Relaxed structures: ScBiSe3

In ScBiSe3, every Bi atom was replaced by P, As or Sb. Each began in the structure of ScBiSe3, and the atoms and the lattice relaxed within its symmetry.

ScAsSe3 (P21/m), relaxed in PBEsol:
{"group": "P2_1/m", "cell": {"a": 6.685, "b": 3.781, "c": 9.644, "beta": 102.68}, "sites": [["As", "2e", 0.1353, 0.75, 0.1468], ["Sc", "2e", 0.2677, 0.75, 0.5124], ["Se", "2e", 0.0367, 0.25, 0.3448], ["Se", "2e", 0.2415, 0.25, 0.9963], ["Se", "2e", 0.4774, 0.25, 0.6704]]}
